NaLi2TlI4 (Cmmm)

NaLi2TlI4 was built from Na3TlI4 (Cmmm) by replacing 66.7% of the Na by Li in an ordered pattern.

How was it computed?
Our DFT code relaxed the cell in r2SCAN, with our DFT code's soft PAW datasets, plane waves to 500 eV, Gaussian smearing of 0.02 eV. That geometry also served for the hybrid HSE06 (our DFT code). A copy was also relaxed with PBEsol (VASP).

Computing times, on virtual CPUs of a shared AMD EPYC server
Method | k-points | One run
r2SCAN (our DFT code) | 3×3×5 | 29 s on 1 CPU
PBEsol (VASP) | 3×3×5 | not given
HSE06 (our DFT code) | 2×2×3 | 30 s on 1 CPU
DD-r2SCANH (our DFT code) | 2×2×3 | 57 s on 1 CPU
One run is the wall time to compute the 8-atom cell from scratch, at fixed geometry with those k-points, plus any analysis of its bands, orbitals and charges, which differs between methods. One run of DD-r2SCANH (our DFT code) leaves out the run for its permittivity.

A machine-learned potential finds that this structure, once disturbed, distorts and gains at least 42 meV per atom. Spin-orbit coupling is left out of the properties listed below, though the crystal holds I and Tl. The formation energy's elemental references include the I2 molecule.

What does the calculation predict?
Property | r2SCAN | HSE06 | PBEsol
Band gap (eV) | 3.47 | 3.75 | 2.85
Formation energy (eV/atom) | −1.300 | n/a | −1.162
Volume per atom (Å³) | 34.27 | n/a | 32.52
Harmonic-mean electron mass (m_e) | 0.443 | n/a | n/a
Harmonic-mean hole mass (m_e) | n/a | n/a | 1.09
Mean electronic permittivity | 3.91 | n/a | 4.47

In r2SCAN the gap is indirect; the valence edge is mainly I p and Tl s. The hybrid DD-r2SCANH in our DFT code disagrees on the band gap, giving 4.72 eV.

What is known of its stability?
At 0 K, r2SCAN finds it unstable, with imaginary vibration at the zone centre (down to 101i cm⁻¹).

Where are the atoms?
The crystal is orthorhombic (Cmmm). Its primitive cell in POSCAR format:
NaLi2TlI4
1.0
4.6258 -6.5024 0
4.6258 6.5024 0
0 0 4.5573
Na Li I Tl
1 2 4 1
Direct
0 0 0
0 0.5 0.5
0.5 0 0.5
0.231 0.231 0.5
0.769 0.769 0.5
0.7588 0.2412 0
0.2412 0.7588 0
0.5 0.5 0